Tetragonal Si2WGeO8 from first principles

This crystal was derived from HfSnO4 (P-4m2; itself made from HfO2 by substitution) by replacing Sn by Ge, then replacing Hf by Ti, then replacing Ti by Si, then replacing 50% of the Ge by W in an ordered pattern.

VASP relaxed the cell in rev-vdW-DF2, with PBE PAW potentials (O, Si, Ge_d, W_sv), a 520 eV cutoff, Gaussian smearing of 0.1 eV. That geometry also served for the hybrid PBE0@PBE (GPAW).

Computing times, on virtual CPUs of a shared server
Method | k-points | One run
rev-vdW-DF2 (VASP) | 7×7×7 | not given
r2SCAN (GPAW) | 7×7×7 | 16 min on 8 CPUs
PBE0@PBE (GPAW) | 4×4×4 | 12 min on 6 CPUs
One run is the wall time to compute the 12-atom cell from scratch, at fixed geometry with those k-points, plus any analysis of its bands, orbitals and charges, which differs between methods.

A machine-learned potential finds that this structure, once disturbed, distorts and gains at least 180 meV per atom. Spin-orbit coupling is left out of the properties listed below, though the crystal holds W.

Band gap (eV): rev-vdW-DF2 gives 1.20, PBE0@PBE gives 2.75
Formation energy (eV/atom): rev-vdW-DF2 gives −2.001
Volume per atom (Å³): rev-vdW-DF2 gives 12.37

In rev-vdW-DF2 the gap is indirect; the valence edge is mainly O p and Ge s; the conduction edge is mainly W d and O p.

The crystal is tetragonal (I-42m). Its primitive cell in fractional coordinates:
a, b, c = 4.444, 4.444, 8.145 Å; α, β, γ = 105.83°, 105.83°, 90°
O 0.9494 0.9494 0.4102
O 0.4608 0.4608 0.4102
O 0.2973 0.8516 0.1489
O 0.8516 0.2973 0.1489
O 0.5392 0.0506 0.5898
O 0.0506 0.5392 0.5898
O 0.1484 0.1484 0.8511
O 0.7027 0.7027 0.8511
W 0 0 0
Ge 0.5 0.5 0
Si 0.75 0.25 0.5
Si 0.25 0.75 0.5

Si has 4 O at 1.71 Å; Ge has 4 O at 2.07 Å; W has 4 O at 1.79 Å.